Computed properties of Mo2CrS2Se4 (P3m1)

The starting structure is a calculated one from the Alexandria database (agm004562622).

How was it computed?
The geometry is from r2SCAN+rVV10 (our DFT code, 500 eV cutoff) under symmetry constraints. Values from rVV10 (our DFT code) and LDA+U (VASP; U = 3.7 eV on Cr d) follow a separate relaxation.

Computing times, on virtual CPUs of a shared AMD EPYC server
Method | k-points | One run
r2SCAN+rVV10 (our DFT code) | 9×9×1 | 37 s on 1 CPU
r2SCAN+rVV10 (VASP) | 9×9×1 | not given
rVV10 (our DFT code) | 9×9×1 | 23 s on 1 CPU
LDA+U (VASP) | 9×9×1 | not given
rSCAN (VASP) | 9×9×1 | not given
One run is the wall time to compute the 9-atom cell from scratch, at fixed geometry with those k-points, plus any analysis of its bands, orbitals and charges, which differs between methods.

The properties listed below are for a state without spin. A further run found that under rVV10 a magnetic state lies lower, so the missing moment comes from the set-up and isn't that functional's prediction. Bulk Mo2CrS2Se4 was computed without spin, since parallel spins gain little or nothing in it. At its relaxed geometry under rVV10, an antiparallel start keeps its moments and ends about 45 meV per magnetic atom lower, so the moment, gap and stability given are not the ground state's. The formation energy's elemental references include the S8 molecule.

Where are the atoms?
Trigonal, P3m1 (No. 156), with a = 3.224 Å, c = 19.717 Å
S 1b (1/3, 2/3, 0.0700), 1b (1/3, 2/3, 0.9270)
Cr 1a (0, 0, 0.9984)
Se 1a (0, 0, 0.5966), 1a (0, 0, 0.7675), 1b (1/3, 2/3, 0.2607), 1b (1/3, 2/3, 0.4318)
Mo 1a (0, 0, 0.3462), 1b (1/3, 2/3, 0.6821)

Cr has 6 S at 2.33 to 2.34 Å; Mo has 6 Se at 2.51 Å.

What does the calculation predict?
Property | Method and value
Formation energy (eV/atom) | r2SCAN+rVV10 gives −0.702, rVV10 gives −0.601
Volume per atom (Å³) | r2SCAN+rVV10 gives 19.72, rVV10 gives 20.27, LDA+U gives 18.69
Highest TO phonon at Γ (cm⁻¹) | r2SCAN+rVV10 gives 466, rVV10 gives 429, LDA+U gives 472

It has no band gap in r2SCAN+rVV10.

What is known of its stability?
At 0 K, r2SCAN+rVV10 finds no imaginary vibration at the zone centre, though rVV10 finds a vibration that is very soft or unstable.